Relaxed structures: TaNbW2C4

In TaNbW2C4, one Nb atom in 4 was replaced by Sb or Bi. All runs used one cell of 32 atoms, in which the atoms and the lattice relaxed.

TaNbW2C4 (P3m1), relaxed in PBEsol (GPAW):
{"group": "P3m1", "cell": {"a": 3.094, "c": 10.433}, "sites": [["C", "1a", 0, 0, 0.0002], ["C", "1a", 0, 0, 0.4992], ["C", "1b", "1/3", "2/3", 0.2431], ["C", "1c", "2/3", "1/3", 0.7586], ["Nb", "1b", "1/3", "2/3", 0.6183], ["Ta", "1c", "2/3", "1/3", 0.3812], ["W", "1b", "1/3", "2/3", 0.888], ["W", "1c", "2/3", "1/3", 0.1114]]}

Sb substituting for Nb in TaNbW2C4 (P3m1), 1 in 4, relaxed in PBEsol (GPAW):
{"group": "P3m1", "cell": {"a": 6.188, "c": 10.593}, "sites": [["C", "1a", 0, 0, 0.2415], ["C", "1b", "1/3", "2/3", 0.4956], ["C", "1b", "1/3", "2/3", 0.9855], ["C", "1c", "2/3", "1/3", 0.7488], ["C", "3d", 0.1735, 0.3471, 0.7656], ["C", "3d", 0.3285, 0.1642, 0.4969], ["C", "3d", 0.3314, 0.1657, 0.0075], ["C", "3d", 0.5003, 0.0007, 0.243], ["Nb", "3d", 0.5024, 0.0047, 0.6119], ["Sb", "1a", 0, 0, 0.6457], ["Ta", "1c", "2/3", "1/3", 0.3745], ["Ta", "3d", 0.1655, 0.3311, 0.3778], ["W", "1a", 0, 0, 0.9057], ["W", "1c", "2/3", "1/3", 0.1089], ["W", "3d", 0.1772, 0.3544, 0.1134], ["W", "3d", 0.5095, 0.0191, 0.8819]]}

Bi substituting for Nb in TaNbW2C4 (P3m1), 1 in 4, relaxed in PBEsol (GPAW):
{"group": "P3m1", "cell": {"a": 6.223, "c": 10.632}, "sites": [["Bi", "1a", 0, 0, 0.6453], ["C", "1a", 0, 0, 0.2423], ["C", "1b", "1/3", "2/3", 0.4956], ["C", "1b", "1/3", "2/3", 0.9905], ["C", "1c", "2/3", "1/3", 0.7517], ["C", "3d", 0.0016, 0.5008, 0.2419], ["C", "3d", 0.1807, 0.3613, 0.7706], ["C", "3d", 0.3323, 0.1661, 0.0081], ["C", "3d", 0.3387, 0.1694, 0.4912], ["Nb", "3d", 0.5036, 0.0071, 0.6108], ["Ta", "1c", "2/3", "1/3", 0.3705], ["Ta", "3d", 0.1655, 0.331, 0.3766], ["W", "1a", 0, 0, 0.9096], ["W", "1c", "2/3", "1/3", 0.1072], ["W", "3d", 0.1755, 0.351, 0.1122], ["W", "3d", 0.5066, 0.0133, 0.8845]]}
